Computed properties of Sc4In3N7 (Cm)

The starting structure is that of ScN (Fm-3m), with 3/7 of the Sc replaced by In in one ordered arrangement.

Method
PBEsol: plane-wave DFT (VASP), gave the structure
PET-OMat-S: machine-learned potential, relaxed for itself
r2SCAN: meta-GGA DFT (VASP), at the PBEsol geometry

Computing times, on virtual CPUs of a shared server
Method | k-points | One run
PBEsol (VASP) | 6×6×4 | 2.9 min on 4 CPUs
r2SCAN (VASP) | 6×6×4 | 4.2 min on 6 CPUs
PET-OMat-S | n/a | under 1 s on 1 CPU
One run is the wall time to compute the 14-atom cell from scratch, at fixed geometry with those k-points, plus any analysis of its bands, orbitals and charges, which differs between methods.

Properties
Property | PBEsol | PET-OMat-S | r2SCAN
Band gap (eV) | 1.53 | n/a | 2.00
Formation energy (eV/atom) | −1.087 | −0.973 | n/a
Volume per atom (Å³) | 11.81 | 12.18 | n/a
Bulk modulus (GPa) | n/a | 180 | n/a

In PBEsol the gap is indirect; the valence edge is mainly N p; the conduction edge is mainly Sc d.

Stability
At 0 K, PET-OMat-S finds no imaginary vibration in a supercell of 56 atoms.

Structure
data_Sc4In3N7
_symmetry_space_group_name_H-M 'Cm'
_symmetry_Int_Tables_number 8
_cell_length_a 10.185
_cell_length_b 4.557
_cell_length_c 7.195
_cell_angle_alpha 90
_cell_angle_beta 97.97
_cell_angle_gamma 90
loop_
_atom_site_label
_atom_site_fract_x
_atom_site_fract_y
_atom_site_fract_z
N1 0.7816 0 0.8587
N2 0.5064 0 0.0009
N3 0.2198 0 0.1579
N4 0.9277 0 0.2835
N5 0.6338 0 0.423
N6 0.3586 0 0.5679
N7 0.0734 0 0.7074
Sc1 0.7153 0 0.1448
Sc2 0.4283 0 0.2867
Sc3 0.1406 0 0.4286
Sc4 0.5697 0 0.7133
In1 0.0032 0 0.0007
In2 0.8533 0 0.5672
In3 0.288 0 0.8595